Relaxed structures: GeSi4

In GeSi4, every Ge atom was replaced by C or Sn. Each began in the structure of GeSi4, and the atoms and the lattice relaxed within its symmetry.

GeSi4 (R-3m), relaxed in LDA (CP2K):
{"group": "R-3m", "cell": {"a": 3.837, "c": 46.972}, "sites": [["Ge", "6c", 0, 0, 0.2254], ["Si", "6c", 0, 0, 0.0249], ["Si", "6c", 0, 0, 0.1748], ["Si", "6c", 0, 0, 0.3745], ["Si", "6c", 0, 0, 0.4241]]}

CSi4 (R-3m), relaxed in PBE (VASP):
{"group": "R-3m", "cell": {"a": 3.537, "c": 44.72}, "sites": [["C", "6c", 0, 0, 0.2207], ["Si", "6c", 0, 0, 0.0262], ["Si", "6c", 0, 0, 0.1778], ["Si", "6c", 0, 0, 0.3811], ["Si", "6c", 0, 0, 0.4337]]}

CSi4 (R-3m), relaxed in LDA (CP2K):
{"group": "R-3m", "cell": {"a": 3.463, "c": 44.307}, "sites": [["C", "6c", 0, 0, 0.2206], ["Si", "6c", 0, 0, 0.026], ["Si", "6c", 0, 0, 0.178], ["Si", "6c", 0, 0, 0.3815], ["Si", "6c", 0, 0, 0.4339]]}

SnSi4 (R-3m), relaxed in PBE (VASP):
{"group": "R-3m", "cell": {"a": 4.027, "c": 49.614}, "sites": [["Si", "6c", 0, 0, 0.0239], ["Si", "6c", 0, 0, 0.174], ["Si", "6c", 0, 0, 0.3721], ["Si", "6c", 0, 0, 0.4195], ["Sn", "6c", 0, 0, 0.2268]]}

SnSi4 (R-3m), relaxed in LDA (CP2K):
{"group": "R-3m", "cell": {"a": 3.955, "c": 48.622}, "sites": [["Si", "6c", 0, 0, 0.024], ["Si", "6c", 0, 0, 0.1741], ["Si", "6c", 0, 0, 0.3722], ["Si", "6c", 0, 0, 0.42], ["Sn", "6c", 0, 0, 0.2267]]}

SnSi4 (R-3m), held on the lattice of GeSi4, relaxed in PBE (VASP):
{"group": "R-3m", "cell": {"a": 3.903, "c": 47.762}, "sites": [["Si", "6c", 0, 0, 0.0241], ["Si", "6c", 0, 0, 0.1737], ["Si", "6c", 0, 0, 0.3715], ["Si", "6c", 0, 0, 0.4193], ["Sn", "6c", 0, 0, 0.2265]]}

SnSi4 (R-3m), held on the lattice of GeSi4, relaxed in LDA (CP2K):
{"group": "R-3m", "cell": {"a": 3.838, "c": 46.954}, "sites": [["Si", "6c", 0, 0, 0.0242], ["Si", "6c", 0, 0, 0.1738], ["Si", "6c", 0, 0, 0.3718], ["Si", "6c", 0, 0, 0.4197], ["Sn", "6c", 0, 0, 0.2264]]}
